Relaxed structures: C7H9NO2S

Hydrostatic pressure was applied to C7H9NO2S. The atoms and the lattice relaxed at each pressure.

C7H9NO2S (P1), relaxed in HSE06+D3 (VASP):
40
Lattice="5.1152 0.0151 0.0048 -0.0294 8.1514 -0.1218 -2.0766 -1.9667 9.2839" pbc="T T T"
N 0.838 6.905 0.651
H 0.249 6.085 0.774
H 0.369 7.798 0.782
O 2.938 5.645 0.883
H 2.948 1.928 1.049
N 3.471 2.799 1.057
H 2.939 3.661 1.131
O 2.95 -0.094 1.294
O 0.45 1.601 1.419
S 2.263 6.806 1.368
O 0.36 4.034 1.687
S -0.266 2.762 1.846
C 1.993 6.594 3.091
H 0.254 -0.324 3.264
H 2.785 1.344 3.304
H 3.721 5.348 3.342
C -0.59 2.569 3.565
C 0.931 7.239 3.715
C 2.894 5.844 3.832
C 3.467 1.798 4.01
H 1.082 3.79 4.128
C 0.271 3.164 4.476
C 0.807 -1.03 5.206
C 2.724 5.735 5.204
C 3.289 1.604 5.367
H -0.027 -0.533 5.684
H 2.459 0.996 5.705
C 0.08 2.955 5.834
H 3.424 5.135 5.773
C 1.668 6.371 5.853
C -0.963 2.159 6.299
H 0.755 3.42 6.543
C 1.497 6.275 7.335
H 0.451 6.116 7.604
C -1.169 1.909 7.757
H 2.084 5.461 7.758
H 1.844 -0.955 7.954
H -0.979 0.861 8.008
H 2.917 2.13 8.066
H -0.506 2.521 8.364

C7H9NO2S (P1), relaxed in rVV10 (our DFT code):
40
Lattice="5.0198 0.0129 -0.023 -0.0316 8.2052 -0.1628 -2.0884 -2.0255 9.2971" pbc="T T T"
N 0.788 6.934 0.52
H 0.192 6.111 0.687
H 0.31 7.827 0.702
O 2.937 5.65 0.797
H 2.838 1.937 1.011
N 3.381 2.808 0.952
H 2.839 3.673 1.074
O 2.943 -0.085 1.265
S 2.236 6.836 1.289
O 0.5 1.585 1.395
O 0.405 4.076 1.666
S -0.242 2.775 1.825
C 1.946 6.622 3.04
H 0.218 -0.31 3.24
H 2.698 1.303 3.25
H 3.662 5.331 3.293
C -0.596 2.574 3.568
C 0.881 7.289 3.659
C 2.836 5.842 3.785
C 3.368 1.77 3.971
H 1.059 3.837 4.15
C 0.253 3.191 4.493
C 0.747 -1.04 5.2
C 2.653 5.733 5.166
C 3.183 1.564 5.336
H -0.089 -0.53 5.679
H 2.357 0.936 5.669
H 3.344 5.117 5.745
C 1.596 6.39 5.815
C 0.052 2.969 5.858
C -0.986 2.139 6.313
H 0.715 3.446 6.582
C 1.408 6.289 7.305
H 0.353 6.131 7.57
H 1.997 5.468 7.731
C -1.191 1.87 7.778
H 1.756 -0.99 7.973
H -0.98 0.815 8.019
H 2.786 2.064 8.057
H -0.538 2.492 8.399

C7H9NO2S (P1), at 1 GPa, relaxed in HSE06+D3 (VASP):
40
Lattice="4.9406 0.0241 -0.0091 -0.0131 8.0713 -0.2323 -2.0346 -2.079 9.1219" pbc="T T T"
N 0.835 6.832 0.423
H 0.232 6.023 0.546
H 0.374 7.728 0.57
O 2.927 5.564 0.672
H 2.837 1.894 0.96
N 3.366 2.762 0.957
H 2.833 3.623 1.03
O 2.929 -0.103 1.231
S 2.245 6.718 1.164
O 0.522 1.567 1.358
O 0.415 3.991 1.65
S -0.212 2.718 1.787
C 1.954 6.492 2.879
H 0.206 -0.34 3.142
H 3.672 5.237 3.139
H 2.64 1.29 3.163
C -0.568 2.501 3.493
C 0.888 7.138 3.489
C 2.84 5.73 3.622
C 3.311 1.727 3.889
H 1.081 3.724 4.102
C 0.274 3.085 4.427
C 2.652 5.614 4.99
C 0.731 -1.059 5.086
C 3.12 1.498 5.235
H 2.292 0.877 5.549
H -0.105 -0.559 5.556
H 3.339 5.007 5.566
C 1.595 6.254 5.626
C 0.067 2.842 5.776
C -0.973 2.023 6.203
H 0.727 3.292 6.508
C 1.402 6.152 7.101
H 0.352 5.996 7.356
H 1.981 5.333 7.524
C -1.185 1.716 7.646
H 1.73 -1.001 7.836
H -1.023 0.653 7.848
H 2.732 1.96 7.945
H -0.506 2.282 8.276

C7H9NO2S (P1), at 3 GPa, relaxed in HSE06+D3 (VASP):
40
Lattice="4.7712 0.0461 -0.0477 0.0245 7.9281 -0.3933 -2.0445 -2.2416 8.9192" pbc="T T T"
N 0.872 6.706 0.094
H 0.254 5.906 0.212
H 0.41 7.598 0.262
O 2.95 5.432 0.379
N 3.272 2.711 0.837
H 2.739 1.846 0.851
H 2.736 3.568 0.919
S 2.256 6.581 0.872
O 2.915 -0.102 1.128
O 0.586 1.499 1.295
O 0.48 3.913 1.62
S -0.157 2.642 1.729
C 1.926 6.34 2.569
H 3.635 5.084 2.854
H 0.137 -0.355 2.956
H 2.479 1.245 2.957
C 0.843 6.978 3.154
C 2.791 5.566 3.322
C -0.555 2.4 3.412
C 3.139 1.644 3.711
H 1.076 3.598 4.096
C 0.262 2.951 4.384
C 2.571 5.439 4.682
C 0.616 -1.091 4.904
C 2.925 1.36 5.04
H 2.095 0.729 5.317
H 3.24 4.825 5.272
C 1.5 6.075 5.295
H -0.231 -0.601 5.36
C 0.031 2.655 5.718
C -1.01 1.81 6.081
H 0.674 3.071 6.483
C 1.271 5.955 6.757
H 0.214 5.813 6.988
H 1.829 5.122 7.174
C -1.238 1.391 7.487
H -1.081 0.315 7.601
H 1.568 -1.068 7.671
H 2.507 1.631 7.749
H -0.56 1.898 8.161
